Crystal record: MgScHf (I4mm)

This crystal was derived from MgScZr (I4mm) by replacing Zr by Hf.

Method
The geometry is from r2SCAN (our DFT code, 500 eV cutoff) under symmetry constraints. Values from the hybrid HSE06 (our DFT code) follow a separate relaxation.

Computing times, on virtual CPUs of a shared AMD EPYC server
Method | k-points | One run
r2SCAN (our DFT code) | 11×11×11 | 42 s on 1 CPU
LAK (VASP) | 11×11×11 | not given
HSE06 (our DFT code) | 9×9×9 | 47 s on 4 CPUs
HSEsol (our DFT code) | 9×9×9 | 44 s on 4 CPUs
One run is the wall time to compute the 3-atom cell from scratch, at fixed geometry with those k-points, plus any analysis of its bands, orbitals and charges, which differs between methods.

The plasma energy is the unscreened one, from the bands' slopes on the Fermi surface, which was sampled on a fine grid of its own, and not on the k-mesh. It is not the plasmon's energy, which is shifted by transitions between bands. Among metals that have been measured, Drude fits to optical data mostly come within 10% of such values for simple and noble metals. They are up to about 40% lower for transition metals and their compounds, and lower still for strongly correlated ones. The mean over directions is a root mean square, and can be far from the value in any one direction: here the values in the basal plane and along c differ by a factor of up to 1.9. Spin-orbit coupling can matter with Hf: in tests on metals with 5d elements, it lowered the plasma energy by 5% typically and 17% at most. The resistivity is only the part that phonons cause in a perfect, ordered crystal, by the Boltzmann equation with harmonic phonons and no thermal expansion. In tests, half of 74 compounds measured 1.1 to 2 times r2SCAN's value, or 1.2 to 2.1 times PBEsol's, in part from their defects. A quarter measured more, carbides often several times as much, and a few about a third less than was computed. Spin-orbit coupling is left out, and can matter with Hf: in tests with Ta, W, Re, Ir and Pt, leaving it out put the resistivity 4 to 36% low. The mean over directions is the inverse of the mean conductivity, and is near a polycrystal's value. HSE06 tends to make a metal's bands too wide and its moments too large, so a GGA is often nearer to measurement.

Properties
Formation energy (eV/atom): r2SCAN gives −0.014, HSE06 gives −0.024
Volume per atom (Å³): r2SCAN gives 22.92, HSE06 gives 23.21
Resistivity from phonons at 300 K (mean over directions), in μΩ cm: r2SCAN gives 30.3
Drude plasma energy (mean over directions), in eV: r2SCAN gives 2.89

It has no band gap in r2SCAN, and the states at the Fermi level are mainly Hf d and Sc d. It has none in HSE06 or HSEsol either.

Stability
At 0 K, r2SCAN finds no imaginary vibration in a supercell of 192 atoms.

Structure
The crystal is tetragonal (I4mm). Its primitive cell in POSCAR format:
MgScHf
1.0
0 -3.2215 0
-3.2215 0 0
1.6107 -1.6107 -6.6266
Mg Sc Hf
1 1 1
Direct
0.3257 0.6743 0.3486
0.001 0.999 0.998
0.6582 0.3418 0.6836